Relaxed structures: Pb2SSe

The crystal structure of Pb2SSe was changed from Amm2 to P4/mmm or R-3m. The composition was held, and the atoms and the lattice relaxed within each structure's symmetry.

Pb2SSe (Amm2), unstable to distortion according to a learned potential, relaxed in optB88-vdW (CP2K):
{"group": "Amm2", "cell": {"a": 4.45, "b": 4.303, "c": 12.249}, "sites": [["Pb", "2a", 0, 0, 0.3705], ["Pb", "2b", 0.5, 0, 0.6348], ["S", "2b", 0.5, 0, 0.8576], ["Se", "2a", 0, 0, 0.1372]]}

Pb2SSe (P4/mmm), relaxed in optB88-vdW (CP2K):
{"group": "P4/mmm", "cell": {"a": 4.364, "c": 6.166}, "sites": [["Pb", "1a", 0, 0, 0], ["Pb", "1d", 0.5, 0.5, 0.5], ["S", "1b", 0, 0, 0.5], ["Se", "1c", 0.5, 0.5, 0]]}

Pb2SSe (R-3m), relaxed in optB88-vdW (CP2K):
{"group": "R-3m", "cell": {"a": 4.359, "c": 21.36}, "sites": [["Pb", "6c", 0, 0, 0.2469], ["S", "3b", 0, 0, 0.5], ["Se", "3a", 0, 0, 0]]}
